Relaxed structures: Pd13Si2

Films of Pd13Si2 were cut with (010) or (100) faces. Each has the bulk's composition, and bare surfaces. The in-plane lattice was held at the bulk's, and all atoms relaxed.

Pd13Si2 (P-1), relaxed in PBEsol:
{"group": "P-1", "cell": {"a": 4.957, "b": 6.416, "c": 7.392, "alpha": 69.43, "beta": 78.58, "gamma": 80.61}, "sites": [["Pd", "1a", 0, 0, 0], ["Pd", "2i", 0.0479, 0.4219, 0.7001], ["Pd", "2i", 0.2185, 0.1781, 0.2245], ["Pd", "2i", 0.2496, 0.5959, 0.9472], ["Pd", "2i", 0.2658, 0.0028, 0.6402], ["Pd", "2i", 0.4542, 0.3848, 0.3954], ["Pd", "2i", 0.4814, 0.8011, 0.1451], ["Si", "2i", 0.1641, 0.7858, 0.4425]]}

The (010) surface of Pd13Si2 (P-1), 12.0 Å film, relaxed in r2SCAN:
30
Lattice="5.0027 0.042 0 -1.427 7.3437 0 0 0 24.0187" pbc="T T F"
Pd 3.98 3.523 6.693
Pd 0.859 5.576 6.672
Pd 2.981 0.886 6.853
Pd 1.459 2.941 7.699
Si 2.731 5.056 7.831
Pd -0.918 7.31 7.883
Pd 3.984 2.135 9.048
Pd -0.239 4.817 9.064
Pd 1.749 6.808 9.152
Pd 1.43 1.528 10.069
Pd 2.349 4.137 10.061
Si -1.118 6.821 10.313
Pd -0.291 3.314 11.439
Pd 0.728 5.774 11.425
Pd 3.676 0.818 11.596
Pd 3.202 5.595 12.423
Pd 1.147 0.597 12.593
Pd 2.166 3.057 12.58
Si 1.566 6.894 13.706
Pd 0.445 4.843 13.95
Pd 4.53 2.277 13.957
Pd -1.301 6.907 14.867
Pd 2.115 1.554 14.955
Pd 2.895 4.278 14.971
Pd 1.367 6.405 16.136
Si 4.147 1.358 16.187
Pd 0.417 3.43 16.32
Pd 3.897 5.527 17.165
Pd 1.016 0.796 17.346
Pd 2.898 2.89 17.325

The (010) surface of Pd13Si2 (P-1), 12.0 Å film, relaxed in PBEsol:
30
Lattice="4.9569 0.0038 0 -1.4693 7.2446 0 0 0 24.0187" pbc="T T F"
Pd 3.935 3.422 6.714
Pd 0.789 5.487 6.693
Pd 2.972 0.851 6.853
Pd 1.439 2.875 7.722
Si 2.716 5.026 7.802
Pd -0.964 7.23 7.889
Pd 3.917 2.085 9.059
Pd -0.227 4.714 9.072
Pd 1.639 6.722 9.145
Pd 1.382 1.509 10.093
Pd 2.324 4.097 10.068
Si -1.189 6.663 10.311
Pd 0.695 5.689 11.428
Pd -0.315 3.271 11.45
Pd 3.627 0.783 11.567
Pd 3.14 5.482 12.451
Pd 1.116 0.573 12.591
Pd 2.125 2.991 12.569
Si 1.53 6.843 13.708
Pd 0.429 4.753 13.926
Pd 4.444 2.169 13.951
Pd 2.038 1.548 14.947
Pd -1.298 6.784 14.874
Pd 2.85 4.181 14.959
Pd 1.305 6.276 16.13
Si 4.051 1.24 16.217
Pd 0.372 3.387 16.297
Pd 3.795 5.414 17.166
Pd 1.021 0.774 17.326
Pd 2.832 2.844 17.304

The (100) surface of Pd13Si2 (P-1), 9.7 Å film, relaxed in r2SCAN:
30
Lattice="7.4807 -0.0076 0 -2.2872 6.0257 0 0 0 22.4799" pbc="T T F"
Pd 4.071 2.194 6.571
Pd 5.15 4.667 6.681
Pd 6.247 0.848 7.65
Pd 1.425 5.667 7.589
Pd -0.122 3.362 7.727
Si 3.237 4.151 7.833
Pd 2.191 2.107 8.519
Pd -1.191 5.625 8.867
Pd 4.968 2.891 8.994
Si 3.881 0.756 9.654
Pd 3.679 5.39 9.873
Pd -0.058 1.8 10.036
Pd 1.027 4.393 10.001
Pd 3.046 3.035 11.012
Pd -1.435 4.041 11.224
Pd 2.155 0.492 11.256
Pd 5.155 1.491 11.468
Pd 0.778 2.734 12.444
Pd 7.174 0.133 12.479
Pd 2.235 5.162 12.607
Si 4.32 3.77 12.826
Pd 3.233 1.635 13.486
Pd -0.377 4.934 13.613
Pd 6.009 2.419 13.96
Si 4.964 0.375 14.647
Pd 0.842 1.172 14.753
Pd 1.954 3.678 14.83
Pd 4.489 4.884 14.891
Pd 0.764 5.885 15.799
Pd 4.13 2.332 15.909

The (100) surface of Pd13Si2 (P-1), 9.7 Å film, relaxed in PBEsol:
30
Lattice="7.392 -0.0006 0 -2.2544 6.0071 0 0 0 22.4799" pbc="T T F"
Pd 3.986 2.234 6.667
Pd 4.905 4.702 6.778
Pd 1.173 5.688 7.498
Pd -0.23 3.31 7.706
Pd 5.935 0.815 7.863
Si 2.998 4.237 8.015
Pd 2.122 2.077 8.544
Pd -1.236 5.595 8.884
Pd 4.868 3.012 9.057
Si 3.939 0.759 9.562
Pd 1.045 4.373 9.877
Pd -0.066 1.82 10.044
Pd 3.734 5.358 10.094
Pd 2.982 2.982 11.022
Pd 2.117 0.469 11.178
Pd -1.401 4.053 11.301
Pd 5.126 1.539 11.458
Pd 0.782 2.702 12.436
Pd 2.119 5.17 12.386
Pd 7.062 0.149 12.603
Si 4.169 3.762 12.918
Pd 3.239 1.51 13.423
Pd -0.303 4.934 13.596
Pd 5.986 2.444 13.935
Si 5.11 0.285 14.465
Pd 2.173 3.706 14.617
Pd 0.945 1.211 14.774
Pd 4.681 4.841 14.981
Pd 0.949 5.826 15.702
Pd 4.121 2.288 15.813
